Rh2Co4CuAl7 (Amm2)

The starting structure is that of CoAl (Pm-3m), with 2/7 of the Co replaced by Rh and 1/7 of the Co replaced by Cu in one ordered arrangement.

Quantum ESPRESSO relaxed the cell in PBEsol, with GBRV 1.5 ultrasoft PBEsol pseudopotentials, cutoffs of 45 Ry for the orbitals and 360 Ry for the density, and Gaussian smearing of 0.1 eV. A copy was also relaxed with the machine-learned potential MACE-MPA-0.

Computing times, on virtual CPUs of a shared server
Method | k-points | One run
PBEsol (Quantum ESPRESSO) | 12×8×8 | 6.3 min on 16 CPUs
MACE-MPA-0 | n/a | under 1 s on 1 CPU
One run is the wall time to compute the 14-atom cell from scratch, at fixed geometry with those k-points, plus any analysis of its bands, orbitals and charges, which differs between methods.

The properties listed below are for a state with no moment on Co. The density of states is a broadened average over interpolated bands, and can be 20% or more from the value at the Fermi level itself. The k-mesh alone can make changes of about 3% in the density of states, so its trend here is hardly resolved.

Property | Method and value
Formation energy (eV/atom) | PBEsol gives −0.658, MACE-MPA-0 gives −0.678
Volume per atom (Å³) | PBEsol gives 12.07, MACE-MPA-0 gives 12.41
Bulk modulus (GPa) | MACE-MPA-0 gives 183
Density of states within 0.4 eV of E_F (states/eV per atom) | PBEsol gives 0.44

It has no band gap in PBEsol.

At 0 K, MACE-MPA-0 finds no imaginary vibration in a supercell of 56 atoms.

The crystal is orthorhombic (Amm2). Its primitive cell in fractional coordinates:
a, b, c = 2.872, 4.097, 14.501 Å; α, β, γ = 98.12°, 90°, 90°
Al 0 0.0049 0.0098
Al 0 0.4251 0.8502
Al 0 0.8568 0.7137
Al 0 0.2842 0.5685
Al 0 0.7109 0.4218
Al 0 0.1435 0.2871
Al 0 0.5746 0.1493
Co 0.5 0.355 0.7101
Co 0.5 0.2126 0.4252
Co 0.5 0.6431 0.2861
Co 0.5 0.0748 0.1495
Cu 0.5 0.9303 0.8606
Rh 0.5 0.7834 0.5668
Rh 0.5 0.5006 0.0013